Relaxed structures: CdCr2Se4

In CdCr2Se4, one Se atom in 16 was replaced by P, Cl or As. All runs used one cell of 28 atoms, in which the atoms and the lattice relaxed.

CdCr2Se4 (I41/amd), spin-polarized, relaxed in PBEsol (VASP):
{"group": "I4_1/amd", "origin": 2, "cell": {"a": 7.559, "c": 10.68}, "sites": [["Cd", "4b", 0, 0.25, 0.375], ["Cr", "8c", 0, 0, 0], ["Se", "16h", 0, 0.0311, 0.7654]]}

P substituting for Se in CdCr2Se4 (I41/amd), 1 in 16, spin-polarized, relaxed in PBEsol (VASP):
28
Lattice="-5.3255 0.0054 5.3255 -5.3181 0 -5.3181 0.0054 -10.646 -0.0054" pbc="T T T"
Se -4.161 -1.178 -4.145
Se -3.847 -6.799 -3.839
Cd -2.671 -2.674 -2.647
Se -3.816 -9.126 -1.502
Se -1.479 -6.799 -1.471
Se -6.824 -1.509 -1.477
Cr -3.985 -6.612 -1.333
Cr -6.721 -4.004 -1.324
Se -6.497 -6.492 -1.155
Se -4.165 -4.146 -1.153
Se -1.173 -1.178 -1.157
Cd -5.306 -10.636 -0.012
Se -1.166 -9.495 1.166
Se -4.163 -6.492 1.179
Se -6.501 -4.157 1.183
Cr -9.311 -9.305 1.319
Cr -6.667 -6.649 1.349
Cr -1.341 -1.361 1.341
Cr -3.994 -4.004 1.403
Se -6.812 -9.15 1.494
Se -1.485 -3.863 1.485
Se -3.841 -1.509 1.506
Cd -2.658 -7.994 2.658
P -3.757 -3.761 3.757
Cr -6.637 -9.305 3.993
Cr -4.006 -1.42 4.006
Se -4.15 -9.489 4.15
Cd -5.198 -5.192 5.198

Cl substituting for Se in CdCr2Se4 (I41/amd), 1 in 16, spin-polarized, relaxed in PBEsol (VASP):
28
Lattice="-5.3507 0.0239 5.3507 -5.3731 0 -5.3731 0.0239 -10.6783 -0.0239" pbc="T T T"
Se -4.205 -1.168 -4.198
Se -3.831 -9.177 -1.542
Se -6.885 -1.49 -1.517
Cr -3.999 -6.667 -1.374
Cr -6.657 -3.994 -1.357
Se -6.511 -6.502 -1.214
Se -4.17 -4.157 -1.203
Se -1.176 -1.168 -1.168
Cd -5.363 -0.001 -0.01
Cd -0.072 -5.409 0.072
Se -1.14 -9.492 1.14
Se -4.159 -6.502 1.138
Se -6.523 -4.151 1.15
Cr -9.352 -9.315 1.296
Cr -6.663 -6.658 1.29
Cr -4.017 -3.994 1.284
Cr -1.343 -1.317 1.343
Se -6.841 -9.165 1.468
Se -9.169 -6.805 1.463
Se -1.51 -3.823 1.51
Se -3.856 -1.49 1.512
Cd -2.642 -8 2.642
Cd -8.015 -2.617 2.641
Se -6.836 -6.805 3.796
Cl -3.885 -3.856 3.885
Cr -6.669 -9.315 3.979
Cr -4.021 -1.282 4.021
Se -4.158 -9.478 4.158

As substituting for Se in CdCr2Se4 (I41/amd), 1 in 16, spin-polarized, relaxed in PBEsol (VASP):
28
Lattice="-5.3391 0.0036 5.3391 -5.3313 0 -5.3313 0.0036 -10.6747 -0.0036" pbc="T T T"
Se -4.171 -1.172 -4.16
Se -3.844 -6.836 -3.835
Se -3.828 -9.162 -1.503
Se -1.496 -6.836 -1.487
Se -6.839 -1.508 -1.483
Cr -3.994 -6.644 -1.338
Cr -6.686 -4.007 -1.322
Se -6.503 -6.504 -1.16
Se -4.145 -4.169 -1.186
Se -1.171 -1.172 -1.16
Cd -5.322 -10.667 -0.009
Se -1.168 -9.515 1.168
Se -4.171 -6.504 1.171
Se -6.511 -4.173 1.179
Cr -9.335 -9.334 1.328
Cr -6.677 -6.671 1.346
Cr -1.343 -1.354 1.343
Cr -4.009 -4.007 1.354
Se -6.831 -9.177 1.5
Se -1.506 -3.856 1.506
Se -3.848 -1.508 1.508
Cd -2.663 -8.002 2.663
Cd -7.998 -2.66 2.667
As -3.814 -3.817 3.814
Cr -6.659 -9.334 4.004
Cr -4.012 -1.37 4.012
Se -4.167 -9.486 4.167
Cd -5.297 -5.286 5.297

As substituting for Se in CdCr2Se4 (I41/amd), 1 in 16, spin-polarized, relaxed in r2SCAN (VASP):
28
Lattice="-5.3993 -0.0037 5.3993 -5.3889 0 -5.3889 -0.0037 -10.8345 0.0037" pbc="T T T"
Se -4.202 -1.192 -4.196
Cr -4.05 -9.479 -4.04
Se -3.903 -6.938 -3.879
Se -3.893 -9.312 -1.496
Se -1.509 -6.938 -1.486
Se -6.899 -1.532 -1.493
Cr -1.349 -9.479 -1.339
Cr -4.046 -6.762 -1.343
Cr -6.752 -4.07 -1.341
Se -6.592 -6.608 -1.176
Se -4.18 -4.24 -1.209
Se -1.193 -1.192 -1.187
Cd -5.395 -10.833 0.006
Se -1.202 -9.654 1.202
Se -4.213 -6.608 1.203
Se -6.593 -4.239 1.205
Cr -6.757 -6.777 1.368
Cr -4.048 -4.07 1.364
Cr -1.355 -1.373 1.355
Se -6.907 -9.322 1.519
Se -1.509 -3.912 1.509
Se -3.896 -1.532 1.51
Cd -2.706 -8.126 2.706
Cd -8.09 -2.71 2.701
As -3.878 -3.869 3.878
Cr -4.052 -1.384 4.052
Se -4.216 -9.624 4.216
Cd -5.348 -5.371 5.348
